Relaxed structures: IrGa2

In IrGa2, one Ga atom in 18 (12-fold site) was replaced by In or Sn. All runs used one cell of 27 atoms, in which the atoms and the lattice relaxed.

IrGa2 (P-62m), relaxed in r2SCAN+SOC:
{"group": "P-62m", "cell": {"a": 7.09, "c": 3.068}, "sites": [["Ga", "3f", 0, 0.375, 0], ["Ga", "3g", 0, 0.7157, 0.5], ["Ir", "1a", 0, 0, 0], ["Ir", "2d", "1/3", "2/3", 0.5]]}

IrGa2 (P-62m), relaxed in HSE06:
{"group": "P-62m", "cell": {"a": 7.118, "c": 3.028}, "sites": [["Ga", "3f", 0, 0.375, 0], ["Ga", "3g", 0, 0.7152, 0.5], ["Ir", "1a", 0, 0, 0], ["Ir", "2d", "1/3", "2/3", 0.5]]}

In substituting for Ga (12-fold site) in IrGa2 (P-62m), 1 in 18, relaxed in r2SCAN:
{"group": "Amm2", "cell": {"a": 9.243, "b": 12.35, "c": 7.143}, "sites": [["Ga", "2a", 0, 0, 0.3787], ["Ga", "4c", 0.1651, 0, 0.7198], ["Ga", "4c", 0.3288, 0, 0.3706], ["Ga", "4d", 0, 0.1877, 0.8158], ["Ga", "4e", 0.5, 0.1404, 0.1355], ["Ga", "8f", 0.1643, 0.1432, 0.1454], ["Ga", "8f", 0.3291, 0.189, 0.8126], ["In", "2b", 0.5, 0, 0.7067], ["Ir", "2a", 0, 0, 0.0024], ["Ir", "4c", 0.3274, 0, 0.0076], ["Ir", "4e", 0.5, 0.1744, 0.4827], ["Ir", "8f", 0.166, 0.1657, 0.504]]}

In substituting for Ga (12-fold site) in IrGa2 (P-62m), 1 in 18, relaxed in PBEsol:
{"group": "Amm2", "cell": {"a": 9.148, "b": 12.345, "c": 7.144}, "sites": [["Ga", "2b", 0.5, 0, 0.3789], ["Ga", "4c", 0.1707, 0, 0.3712], ["Ga", "4c", 0.3355, 0, 0.7194], ["Ga", "4d", 0, 0.1408, 0.1359], ["Ga", "4e", 0.5, 0.188, 0.8159], ["Ga", "8f", 0.1706, 0.1892, 0.8116], ["Ga", "8f", 0.3356, 0.1436, 0.1456], ["In", "2a", 0, 0, 0.707], ["Ir", "2b", 0.5, 0, 0.0032], ["Ir", "4c", 0.1726, 0, 0.0075], ["Ir", "4d", 0, 0.1741, 0.4833], ["Ir", "8f", 0.3339, 0.1655, 0.504]]}

In substituting for Ga (12-fold site) in IrGa2 (P-62m), 1 in 18, relaxed in r2SCAN+SOC:
{"group": "Amm2", "cell": {"a": 9.248, "b": 12.354, "c": 7.139}, "sites": [["Ga", "2a", 0, 0, 0.3784], ["Ga", "4c", 0.1651, 0, 0.7198], ["Ga", "4c", 0.3285, 0, 0.3703], ["Ga", "4d", 0, 0.1876, 0.8161], ["Ga", "4e", 0.5, 0.1404, 0.1353], ["Ga", "8f", 0.1643, 0.1432, 0.1453], ["Ga", "8f", 0.3288, 0.1889, 0.8129], ["In", "2b", 0.5, 0, 0.7063], ["Ir", "2a", 0, 0, 0.0026], ["Ir", "4c", 0.3276, 0, 0.0074], ["Ir", "4e", 0.5, 0.1745, 0.4826], ["Ir", "8f", 0.166, 0.1657, 0.5042]]}

In substituting for Ga (12-fold site) in IrGa2 (P-62m), 1 in 18, relaxed in HSE06:
{"group": "Amm2", "cell": {"a": 9.122, "b": 12.41, "c": 7.164}, "sites": [["Ga", "2a", 0, 0, 0.3784], ["Ga", "4c", 0.1649, 0, 0.7196], ["Ga", "4c", 0.3287, 0, 0.3703], ["Ga", "4d", 0, 0.1877, 0.8158], ["Ga", "4e", 0.5, 0.1413, 0.1366], ["Ga", "8f", 0.1647, 0.1433, 0.1449], ["Ga", "8f", 0.3293, 0.189, 0.8126], ["In", "2b", 0.5, 0, 0.7057], ["Ir", "2a", 0, 0, 0.0031], ["Ir", "4c", 0.329, 0, 0.0074], ["Ir", "4e", 0.5, 0.1741, 0.4839], ["Ir", "8f", 0.166, 0.1657, 0.5039]]}

Sn substituting for Ga (12-fold site) in IrGa2 (P-62m), 1 in 18, relaxed in r2SCAN:
{"group": "Amm2", "cell": {"a": 9.605, "b": 12.222, "c": 7.033}, "sites": [["Ga", "2a", 0, 0, 0.3764], ["Ga", "4c", 0.1618, 0, 0.7168], ["Ga", "4c", 0.328, 0, 0.3704], ["Ga", "4d", 0, 0.1874, 0.8146], ["Ga", "4e", 0.5, 0.1324, 0.1318], ["Ga", "8f", 0.1619, 0.1429, 0.1437], ["Ga", "8f", 0.3293, 0.1919, 0.8151], ["Ir", "2a", 0, 0, 0.0013], ["Ir", "4c", 0.3152, 0, 0.0027], ["Ir", "4e", 0.5, 0.1719, 0.4898], ["Ir", "8f", 0.1651, 0.1662, 0.5028], ["Sn", "2b", 0.5, 0, 0.7236]]}

Sn substituting for Ga (12-fold site) in IrGa2 (P-62m), 1 in 18, relaxed in PBEsol:
{"group": "Amm2", "cell": {"a": 9.352, "b": 12.284, "c": 7.073}, "sites": [["Ga", "2a", 0, 0, 0.3774], ["Ga", "4c", 0.1625, 0, 0.7172], ["Ga", "4c", 0.3274, 0, 0.3704], ["Ga", "4d", 0, 0.1877, 0.8148], ["Ga", "4e", 0.5, 0.1371, 0.1348], ["Ga", "8f", 0.163, 0.1432, 0.144], ["Ga", "8f", 0.329, 0.1918, 0.8137], ["Ir", "2a", 0, 0, 0.0021], ["Ir", "4c", 0.3213, 0, 0.0038], ["Ir", "4e", 0.5, 0.1716, 0.4895], ["Ir", "8f", 0.1663, 0.166, 0.5031], ["Sn", "2b", 0.5, 0, 0.7165]]}

Sn substituting for Ga (12-fold site) in IrGa2 (P-62m), 1 in 18, relaxed in r2SCAN+SOC:
{"group": "Amm2", "cell": {"a": 9.622, "b": 12.22, "c": 7.026}, "sites": [["Ga", "2a", 0, 0, 0.3764], ["Ga", "4c", 0.1616, 0, 0.7165], ["Ga", "4c", 0.3279, 0, 0.3703], ["Ga", "4d", 0, 0.1874, 0.8147], ["Ga", "4e", 0.5, 0.1316, 0.1315], ["Ga", "8f", 0.1617, 0.1428, 0.1437], ["Ga", "8f", 0.3291, 0.1918, 0.8153], ["Ir", "2a", 0, 0, 0.0013], ["Ir", "4c", 0.3144, 0, 0.0025], ["Ir", "4e", 0.5, 0.1721, 0.4901], ["Ir", "8f", 0.165, 0.1664, 0.5028], ["Sn", "2b", 0.5, 0, 0.7243]]}

Sn substituting for Ga (12-fold site) in IrGa2 (P-62m), 1 in 18, relaxed in HSE06:
{"group": "Amm2", "cell": {"a": 9.154, "b": 12.425, "c": 7.145}, "sites": [["Ga", "2a", 0, 0, 0.3767], ["Ga", "4c", 0.1632, 0, 0.7181], ["Ga", "4c", 0.3265, 0, 0.3684], ["Ga", "4d", 0, 0.1876, 0.8149], ["Ga", "4e", 0.5, 0.1417, 0.1376], ["Ga", "8f", 0.1639, 0.143, 0.1432], ["Ga", "8f", 0.3285, 0.1915, 0.8145], ["Ir", "2a", 0, 0, 0.0027], ["Ir", "4c", 0.33, 0, 0.0046], ["Ir", "4e", 0.5, 0.1707, 0.4895], ["Ir", "8f", 0.1657, 0.1656, 0.5033], ["Sn", "2b", 0.5, 0, 0.7101]]}
